Relaxed structures: GeCSi6

In GeCSi6, every Si atom was replaced by Sn or Pb. Each began in the structure of GeCSi6, and the atoms and the lattice relaxed within its symmetry.

GeCSn6 (Cmm2), unstable to distortion according to a learned potential, relaxed in PBEsol (GPAW):
{"group": "Cmm2", "cell": {"a": 4.279, "b": 10.869, "c": 10.037}, "sites": [["C", "2b", 0, 0.5, 0.4458], ["Ge", "2a", 0, 0, 0.5167], ["Sn", "2a", 0, 0, 0.9134], ["Sn", "2b", 0, 0.5, 0.09], ["Sn", "4e", 0, 0.1724, 0.7045], ["Sn", "4e", 0, 0.3366, 0.3125]]}

GeCPb6 (Cmm2), unstable to distortion according to a learned potential, relaxed in PBEsol (GPAW):
{"group": "Cmm2", "cell": {"a": 3.262, "b": 13.231, "c": 12.543}, "sites": [["C", "2b", 0, 0.5, 0.4418], ["Ge", "2a", 0, 0, 0.5278], ["Pb", "2a", 0, 0, 0.8896], ["Pb", "2b", 0, 0.5, 0.1111], ["Pb", "4e", 0, 0.1439, 0.6962], ["Pb", "4e", 0, 0.3658, 0.3186]]}
